Relaxed structures: BaAl2SnO6

In BaAl2SnO6, every Al atom was replaced by Sc, Fe or Ga. Each began in the structure of BaAl2SnO6, and the atoms and the lattice relaxed within its symmetry.

BaAl2SnO6 (R32), unstable to distortion according to a learned potential, relaxed in PBEsol (VASP):
{"group": "R32", "cell": {"a": 5.338, "c": 13.345}, "sites": [["Al", "6c", 0, 0, 0.2576], ["Ba", "3a", 0, 0, 0], ["O", "9d", 0, 0.4667, 0], ["O", "9e", 0, 0.6145, 0.5], ["Sn", "3b", 0, 0, 0.5]]}

BaSc2SnO6 (R32), unstable to distortion according to a learned potential, relaxed in PBEsol (VASP):
{"group": "R32", "cell": {"a": 5.67, "c": 14.301}, "sites": [["Ba", "3a", 0, 0, 0], ["O", "9d", 0, 0.4448, 0], ["O", "9e", 0, 0.6484, 0.5], ["Sc", "6c", 0, 0, 0.2559], ["Sn", "3b", 0, 0, 0.5]]}

BaGa2SnO6 (R32), held on the lattice of BaAl2SnO6, relaxed in PBEsol (VASP):
{"group": "R32", "cell": {"a": 5.338, "c": 13.345}, "sites": [["Ba", "3a", 0, 0, 0], ["Ga", "6c", 0, 0, 0.2539], ["O", "9d", 0, 0.4601, 0], ["O", "9e", 0, 0.6219, 0.5], ["Sn", "3b", 0, 0, 0.5]]}
